Relaxed structures: Nb7V

In Nb7V, one V atom in 4 was replaced by Cr or Zr. All runs used one cell of 32 atoms, in which the atoms and the lattice relaxed.

Nb7V (I4/mmm), relaxed in BEEF-vdW (VASP):
{"group": "I4/mmm", "cell": {"a": 4.638, "c": 13.125}, "sites": [["Nb", "2a", 0, 0, 0], ["Nb", "4e", 0, 0, 0.2523], ["Nb", "8g", 0, 0.5, 0.1223], ["V", "2b", 0, 0, 0.5]]}

Nb7V (I4/mmm), relaxed in HSE06 (our DFT code):
{"group": "I4/mmm", "cell": {"a": 4.612, "c": 12.978}, "sites": [["Nb", "2a", 0, 0, 0], ["Nb", "4e", 0, 0, 0.2535], ["Nb", "8g", 0, 0.5, 0.1215], ["V", "2b", 0, 0, 0.5]]}

Cr substituting for V in Nb7V (I4/mmm), 1 in 4, relaxed in r2SCAN (our DFT code):
{"group": "I4/mmm", "cell": {"a": 6.528, "c": 26.117}, "sites": [["Cr", "2a", 0, 0, 0], ["Nb", "4c", 0, 0.5, 0], ["Nb", "4e", 0, 0, 0.1243], ["Nb", "4e", 0, 0, 0.2503], ["Nb", "4e", 0, 0, 0.3771], ["Nb", "8g", 0, 0.5, 0.1261], ["Nb", "16m", 0.2473, 0.2473, 0.0604], ["Nb", "16m", 0.2497, 0.2497, 0.3113], ["V", "2b", 0, 0, 0.5], ["V", "4d", 0, 0.5, 0.25]]}

Cr substituting for V in Nb7V (I4/mmm), 1 in 4, relaxed in PBEsol (our DFT code):
{"group": "I4/mmm", "cell": {"a": 6.462, "c": 25.907}, "sites": [["Cr", "2a", 0, 0, 0], ["Nb", "4c", 0, 0.5, 0], ["Nb", "4e", 0, 0, 0.1241], ["Nb", "4e", 0, 0, 0.2502], ["Nb", "4e", 0, 0, 0.3768], ["Nb", "8g", 0, 0.5, 0.1261], ["Nb", "16m", 0.2478, 0.2478, 0.0606], ["Nb", "16m", 0.2497, 0.2497, 0.3114], ["V", "2b", 0, 0, 0.5], ["V", "4d", 0, 0.5, 0.25]]}

Cr substituting for V in Nb7V (I4/mmm), 1 in 4, relaxed in BEEF-vdW (VASP):
{"group": "I4/mmm", "cell": {"a": 6.548, "c": 26.24}, "sites": [["Cr", "2a", 0, 0, 0], ["Nb", "4c", 0, 0.5, 0], ["Nb", "4e", 0, 0, 0.1244], ["Nb", "4e", 0, 0, 0.2502], ["Nb", "4e", 0, 0, 0.3768], ["Nb", "8g", 0, 0.5, 0.1258], ["Nb", "16m", 0.2475, 0.2475, 0.0605], ["Nb", "16m", 0.2496, 0.2496, 0.3113], ["V", "2b", 0, 0, 0.5], ["V", "4d", 0, 0.5, 0.25]]}

Cr substituting for V in Nb7V (I4/mmm), 1 in 4, relaxed in HSE06 (our DFT code):
{"group": "I4/mmm", "cell": {"a": 6.502, "c": 26.005}, "sites": [["Cr", "2a", 0, 0, 0], ["Nb", "4c", 0, 0.5, 0], ["Nb", "4e", 0, 0, 0.1253], ["Nb", "4e", 0, 0, 0.2506], ["Nb", "4e", 0, 0, 0.3778], ["Nb", "8g", 0, 0.5, 0.1262], ["Nb", "16m", 0.2465, 0.2465, 0.0599], ["Nb", "16m", 0.2496, 0.2496, 0.3111], ["V", "2b", 0, 0, 0.5], ["V", "4d", 0, 0.5, 0.25]]}

Zr substituting for V in Nb7V (I4/mmm), 1 in 4, relaxed in r2SCAN (our DFT code):
{"group": "I4/mmm", "cell": {"a": 6.581, "c": 26.211}, "sites": [["Nb", "4c", 0, 0.5, 0], ["Nb", "4e", 0, 0, 0.1254], ["Nb", "4e", 0, 0, 0.2501], ["Nb", "4e", 0, 0, 0.375], ["Nb", "8g", 0, 0.5, 0.1271], ["Nb", "16m", 0.2428, 0.2428, 0.4365], ["Nb", "16m", 0.2493, 0.2493, 0.1895], ["V", "2b", 0, 0, 0.5], ["V", "4d", 0, 0.5, 0.25], ["Zr", "2a", 0, 0, 0]]}

Zr substituting for V in Nb7V (I4/mmm), 1 in 4, relaxed in PBEsol (our DFT code):
{"group": "I4/mmm", "cell": {"a": 6.511, "c": 25.999}, "sites": [["Nb", "4c", 0, 0.5, 0], ["Nb", "4e", 0, 0, 0.1253], ["Nb", "4e", 0, 0, 0.2501], ["Nb", "4e", 0, 0, 0.375], ["Nb", "8g", 0, 0.5, 0.1269], ["Nb", "16m", 0.2436, 0.2436, 0.4367], ["Nb", "16m", 0.2494, 0.2494, 0.1894], ["V", "2b", 0, 0, 0.5], ["V", "4d", 0, 0.5, 0.25], ["Zr", "2a", 0, 0, 0]]}

Zr substituting for V in Nb7V (I4/mmm), 1 in 4, relaxed in BEEF-vdW (VASP):
{"group": "I4/mmm", "cell": {"a": 6.6, "c": 26.33}, "sites": [["Nb", "4c", 0, 0.5, 0], ["Nb", "4e", 0, 0, 0.1253], ["Nb", "4e", 0, 0, 0.25], ["Nb", "4e", 0, 0, 0.3746], ["Nb", "8g", 0, 0.5, 0.1269], ["Nb", "16m", 0.2431, 0.2431, 0.4366], ["Nb", "16m", 0.2493, 0.2493, 0.1894], ["V", "2b", 0, 0, 0.5], ["V", "4d", 0, 0.5, 0.25], ["Zr", "2a", 0, 0, 0]]}

Zr substituting for V in Nb7V (I4/mmm), 1 in 4, relaxed in HSE06 (our DFT code):
{"group": "I4/mmm", "cell": {"a": 6.563, "c": 26.08}, "sites": [["Nb", "4c", 0, 0.5, 0], ["Nb", "4e", 0, 0, 0.1256], ["Nb", "4e", 0, 0, 0.2501], ["Nb", "4e", 0, 0, 0.375], ["Nb", "8g", 0, 0.5, 0.1275], ["Nb", "16m", 0.2414, 0.2414, 0.4363], ["Nb", "16m", 0.2489, 0.2489, 0.19], ["V", "2b", 0, 0, 0.5], ["V", "4d", 0, 0.5, 0.25], ["Zr", "2a", 0, 0, 0]]}
